Relaxed structures: Ba4HfZrTi2O12

In Ba4HfZrTi2O12, every Ti atom was replaced by Nb or Pb. Each began in the structure of Ba4HfZrTi2O12, and the atoms and the lattice relaxed within its symmetry.

Ba4HfZrPb2O12 (Cmmm), held on the lattice of Ba4HfZrTi2O12, relaxed in PBE:
{"group": "Cmmm", "cell": {"a": 8.265, "b": 8.416, "c": 8.165}, "sites": [["Ba", "8m", 0.25, 0.25, 0.2488], ["Hf", "2b", 0, 0.5, 0], ["O", "4g", 0.2494, 0.5, 0], ["O", "4h", 0.2499, 0.5, 0.5], ["O", "4i", 0, 0.2508, 0], ["O", "4j", 0, 0.25, 0.5], ["O", "4k", 0, 0, 0.2452], ["O", "4l", 0, 0.5, 0.2448], ["Pb", "2c", 0, 0.5, 0.5], ["Pb", "2d", 0, 0, 0.5], ["Zr", "2a", 0, 0, 0]]}
